Trigonal Sc4IrCuZn2 from first principles

This crystal was modelled from Lu4IrCuZn2 (R-3m; itself made from Sc2PtZn by substitution) by replacing Lu by Sc.

Method
The geometry is from r2SCAN (our DFT code, 500 eV cutoff) under symmetry constraints. Single-point runs followed with optB88-vdW (VASP). Values from PBEsol (our DFT code) and the machine-learned potential PET-MAD-S 1.6 follow a separate relaxation.

Computing times, on virtual CPUs of a shared Intel Xeon (Granite Rapids) server
Method | k-points | One run
r2SCAN (our DFT code) | 8×8×8 | 3.7 min on 1 CPU
r2SCAN (VASP) | 8×8×8 | not given
PBEsol (our DFT code) | 8×8×8 | 94 s on 1 CPU
optB88-vdW (VASP) | 8×8×8 | not given
r2SCAN+SOC (our DFT code) | 8×8×8 | 7.1 min on 2 CPUs
PET-MAD-S 1.6 | n/a | under 1 s on 1 CPU
One run is the wall time to compute the 8-atom cell from scratch, at fixed geometry with those k-points, plus any analysis of its bands, orbitals and charges, which differs between methods.

The density of states is a broadened average over interpolated bands, and can be 20% or more from the value at the Fermi level itself.

Structure
data_Sc4IrCuZn2
_symmetry_space_group_name_H-M 'R-3m'
_symmetry_Int_Tables_number 166
_cell_length_a 4.628
_cell_length_b 4.628
_cell_length_c 22.667
_cell_angle_alpha 90
_cell_angle_beta 90
_cell_angle_gamma 120
loop_
_atom_site_label
_atom_site_fract_x
_atom_site_fract_y
_atom_site_fract_z
Cu1 0 0 0.5
Zn1 0 0 0.2491
Sc1 0 0 0.3737
Sc2 0 0 0.1235
Ir1 0 0 0

Stability
At 0 K, PBEsol finds no imaginary vibration at the zone centre.

Properties
Property | Method and value
Formation energy (eV/atom) | r2SCAN gives −0.591, PBEsol gives −0.532, PET-MAD-S 1.6 gives −0.584
Volume per atom (Å³) | r2SCAN gives 17.52, PBEsol gives 17.10, PET-MAD-S 1.6 gives 17.54
Bulk modulus (GPa) | PET-MAD-S 1.6 gives 90
Density of states at E_F (states/eV per atom) | r2SCAN gives 0.48, PBEsol gives 0.55, optB88-vdW gives 0.57
Highest phonon at Γ (cm⁻¹) | PBEsol gives 249, PET-MAD-S 1.6 gives 243

It has no band gap in r2SCAN.